Computed properties of CsKSn2O3 (C2)

This crystal was modelled from K2Pb2O3 (I213) by replacing 50% of the K by Cs in an ordered pattern, then replacing Pb by Sn.

Method
We optimised the atoms and lattice with plane-wave r2SCAN in our DFT code, keeping the symmetry. For comparison we relaxed it with the hybrid HSE06 (our DFT code) and PBEsol (our DFT code).

Computing times, on virtual CPUs of a shared AMD EPYC server
Method | k-points | One run
r2SCAN (our DFT code) | 4×4×4 | 2.1 min on 1 CPU
PBEsol (our DFT code) | 4×4×4 | 68 s on 1 CPU
r2SCAN+rVV10 (our DFT code) | 4×4×4 | 1.7 min on 4 CPUs
RS-DDH (VASP) | 2×2×2 | not given
HSE06 (our DFT code) | 2×2×2 | 70 s on 1 CPU
One run is the wall time to compute the 14-atom cell from scratch, at fixed geometry with those k-points, plus any analysis of its bands, orbitals and charges, which differs between methods. One run of RS-DDH (VASP) leaves out the run for its permittivity. Semilocal runs correct the energies, forces and stresses of HSE06 (our DFT code) for a coarse k-mesh, and a single run's time leaves them out.

The HSE06 k-mesh is coarse, which can put its gap about 0.05 eV off.

Structure
data_CsKSn2O3
_symmetry_space_group_name_H-M 'C2'
_symmetry_Int_Tables_number 5
_cell_length_a 12.367
_cell_length_b 8.77
_cell_length_c 8.737
_cell_angle_alpha 90
_cell_angle_beta 134.75
_cell_angle_gamma 90
loop_
_atom_site_label
_atom_site_fract_x
_atom_site_fract_y
_atom_site_fract_z
O1 0 0.2396 0.5
O2 0 0.2454 0
O3 0.2527 0.7513 0.0052
O4 0.2584 0.4972 0.2558
K1 0.0117 0.0091 0.7507
Cs1 0.0058 0.5044 0.2612
Sn1 0.2334 0.2313 0.7472
Sn2 0.2332 0.2643 0.2154

Stability
At 0 K, r2SCAN finds no imaginary vibration at the zone centre.

Properties
Property | Method and value
Band gap (eV) | r2SCAN gives 1.75, HSE06 gives 2.16, PBEsol gives 1.29
Formation energy (eV/atom) | r2SCAN gives −1.561, HSE06 gives −1.396, PBEsol gives −1.463
Volume per atom (Å³) | r2SCAN gives 24.03, HSE06 gives 24.39, PBEsol gives 23.33
Mean static permittivity | r2SCAN gives 9.3, PBEsol gives 10.4
Bulk modulus (GPa) | HSE06 gives 19, PBEsol gives 22
Harmonic-mean electron mass (m_e) | PBEsol gives 0.740

In r2SCAN the valence edge is mainly O p, Sn p and Sn s. AK13 in the program VASP disagrees on the harmonic-mean electron mass, giving 1.000 m_e. The hybrid RS-DDH in the program VASP disagrees on the band gap, giving 2.73 eV.